Relaxed structures: Au2Pb

Biaxial strain was applied to Au2Pb in the (110) plane. Positive strain is tensile. The atoms and the rest of the lattice relaxed, so that the only stress is the imposed one.

Au2Pb (Fd-3m), relaxed in WC (GPAW):
{"group": "Fd-3m", "origin": 2, "cell": {"a": 7.995}, "sites": [["Au", "16d", 0, 0, 0.5], ["Pb", "8a", 0.125, 0.125, 0.125]]}

Au2Pb (Fd-3m), relaxed in SCAN (VASP):
{"group": "Fd-3m", "origin": 2, "cell": {"a": 7.967}, "sites": [["Au", "16d", 0, 0, 0.5], ["Pb", "8a", 0.125, 0.125, 0.125]]}

Au2Pb (Fd-3m), +1.2% biaxial strain in the (110) plane, relaxed in r2SCAN (VASP):
{"group": "Imma", "cell": {"a": 5.611, "b": 5.758, "c": 8.143}, "sites": [["Au", "4b", 0, 0, 0.5], ["Au", "4c", 0.25, 0.25, 0.25], ["Pb", "4e", 0, 0.25, 0.8772]]}

Au2Pb (Fd-3m), +1.2% biaxial strain in the (110) plane, relaxed in PBEsol (VASP):
{"group": "Imma", "cell": {"a": 5.549, "b": 5.691, "c": 8.049}, "sites": [["Au", "4b", 0, 0, 0.5], ["Au", "4c", 0.25, 0.25, 0.25], ["Pb", "4e", 0, 0.25, 0.8766]]}

Au2Pb (Fd-3m), +1.2% biaxial strain in the (110) plane, relaxed in WC (GPAW):
{"group": "Imma", "cell": {"a": 5.578, "b": 5.721, "c": 8.091}, "sites": [["Au", "4b", 0, 0, 0.5], ["Au", "4c", 0.25, 0.25, 0.25], ["Pb", "4e", 0, 0.25, 0.8767]]}

Au2Pb (Fd-3m), +1.2% biaxial strain in the (110) plane, relaxed in SCAN (VASP):
{"group": "Imma", "cell": {"a": 5.55, "b": 5.701, "c": 8.063}, "sites": [["Au", "4b", 0, 0, 0.5], ["Au", "4c", 0.25, 0.25, 0.25], ["Pb", "4e", 0, 0.25, 0.8773]]}

Au2Pb (Fd-3m), +1.2% biaxial strain in the (110) plane, relaxed in LDA (SIESTA):
{"group": "Imma", "cell": {"a": 5.523, "b": 5.66, "c": 8.004}, "sites": [["Au", "4b", 0, 0, 0.5], ["Au", "4c", 0.25, 0.25, 0.25], ["Pb", "4e", 0, 0.25, 0.8761]]}

Au2Pb (Fd-3m), +2.4% biaxial strain in the (110) plane, relaxed in r2SCAN (VASP):
{"group": "Imma", "cell": {"a": 5.534, "b": 5.826, "c": 8.24}, "sites": [["Au", "4b", 0, 0, 0.5], ["Au", "4c", 0.25, 0.25, 0.25], ["Pb", "4e", 0, 0.25, 0.88]]}

Au2Pb (Fd-3m), +2.4% biaxial strain in the (110) plane, relaxed in PBEsol (VASP):
{"group": "Imma", "cell": {"a": 5.472, "b": 5.759, "c": 8.144}, "sites": [["Au", "4b", 0, 0, 0.5], ["Au", "4c", 0.25, 0.25, 0.25], ["Pb", "4e", 0, 0.25, 0.8783]]}

Au2Pb (Fd-3m), +2.4% biaxial strain in the (110) plane, relaxed in WC (GPAW):
{"group": "Imma", "cell": {"a": 5.501, "b": 5.789, "c": 8.187}, "sites": [["Au", "4b", 0, 0, 0.5], ["Au", "4c", 0.25, 0.25, 0.25], ["Pb", "4e", 0, 0.25, 0.8785]]}

Au2Pb (Fd-3m), +2.4% biaxial strain in the (110) plane, relaxed in SCAN (VASP):
{"group": "Imma", "cell": {"a": 5.466, "b": 5.769, "c": 8.158}, "sites": [["Au", "4b", 0, 0, 0.5], ["Au", "4c", 0.25, 0.25, 0.25], ["Pb", "4e", 0, 0.25, 0.8801]]}

Au2Pb (Fd-3m), +2.4% biaxial strain in the (110) plane, relaxed in LDA (SIESTA):
{"group": "Imma", "cell": {"a": 5.45, "b": 5.727, "c": 8.099}, "sites": [["Au", "4b", 0, 0, 0.5], ["Au", "4c", 0.25, 0.25, 0.25], ["Pb", "4e", 0, 0.25, 0.8773]]}

Au2Pb (Fd-3m), +3.6% biaxial strain in the (110) plane, relaxed in r2SCAN (VASP):
{"group": "Imma", "cell": {"a": 5.464, "b": 5.895, "c": 8.336}, "sites": [["Au", "4b", 0, 0, 0.5], ["Au", "4c", 0.25, 0.25, 0.25], ["Pb", "4e", 0, 0.25, 0.8816]]}

Au2Pb (Fd-3m), +3.6% biaxial strain in the (110) plane, relaxed in PBEsol (VASP):
{"group": "Imma", "cell": {"a": 5.414, "b": 5.826, "c": 8.239}, "sites": [["Au", "4b", 0, 0, 0.5], ["Au", "4c", 0.25, 0.25, 0.25], ["Pb", "4e", 0, 0.25, 0.8809]]}

Au2Pb (Fd-3m), +3.6% biaxial strain in the (110) plane, relaxed in WC (GPAW):
{"group": "Imma", "cell": {"a": 5.442, "b": 5.857, "c": 8.283}, "sites": [["Au", "4b", 0, 0, 0.5], ["Au", "4c", 0.25, 0.25, 0.25], ["Pb", "4e", 0, 0.25, 0.8812]]}

Au2Pb (Fd-3m), +3.6% biaxial strain in the (110) plane, relaxed in SCAN (VASP):
{"group": "Imma", "cell": {"a": 5.406, "b": 5.836, "c": 8.254}, "sites": [["Au", "4b", 0, 0, 0.5], ["Au", "4c", 0.25, 0.25, 0.25], ["Pb", "4e", 0, 0.25, 0.8824]]}

Au2Pb (Fd-3m), +3.6% biaxial strain in the (110) plane, relaxed in LDA (SIESTA):
{"group": "Imma", "cell": {"a": 5.395, "b": 5.794, "c": 8.194}, "sites": [["Au", "4b", 0, 0, 0.5], ["Au", "4c", 0.25, 0.25, 0.25], ["Pb", "4e", 0, 0.25, 0.8788]]}

Au2Pb (Fd-3m), +3.6% biaxial strain in the (110) plane, other dimensions held, relaxed in r2SCAN (VASP):
{"group": "Imma", "cell": {"a": 5.69, "b": 5.895, "c": 8.336}, "sites": [["Au", "4b", 0, 0, 0.5], ["Au", "4c", 0.25, 0.25, 0.25], ["Pb", "4e", 0, 0.25, 0.8795]]}

Au2Pb (Fd-3m), +3.6% biaxial strain in the (110) plane, other dimensions held, relaxed in PBEsol (VASP):
{"group": "Imma", "cell": {"a": 5.624, "b": 5.826, "c": 8.239}, "sites": [["Au", "4b", 0, 0, 0.5], ["Au", "4c", 0.25, 0.25, 0.25], ["Pb", "4e", 0, 0.25, 0.8784]]}

Au2Pb (Fd-3m), +3.6% biaxial strain in the (110) plane, other dimensions held, relaxed in WC (GPAW):
{"group": "Imma", "cell": {"a": 5.653, "b": 5.857, "c": 8.283}, "sites": [["Au", "4b", 0, 0, 0.5], ["Au", "4c", 0.25, 0.25, 0.25], ["Pb", "4e", 0, 0.25, 0.8786]]}

Au2Pb (Fd-3m), +3.6% biaxial strain in the (110) plane, other dimensions held, relaxed in SCAN (VASP):
{"group": "Imma", "cell": {"a": 5.634, "b": 5.836, "c": 8.254}, "sites": [["Au", "4b", 0, 0, 0.5], ["Au", "4c", 0.25, 0.25, 0.25], ["Pb", "4e", 0, 0.25, 0.8805]]}

Au2Pb (Fd-3m), +3.6% biaxial strain in the (110) plane, other dimensions held, relaxed in LDA (SIESTA):
{"group": "Imma", "cell": {"a": 5.593, "b": 5.794, "c": 8.194}, "sites": [["Au", "4b", 0, 0, 0.5], ["Au", "4c", 0.25, 0.25, 0.25], ["Pb", "4e", 0, 0.25, 0.8773]]}
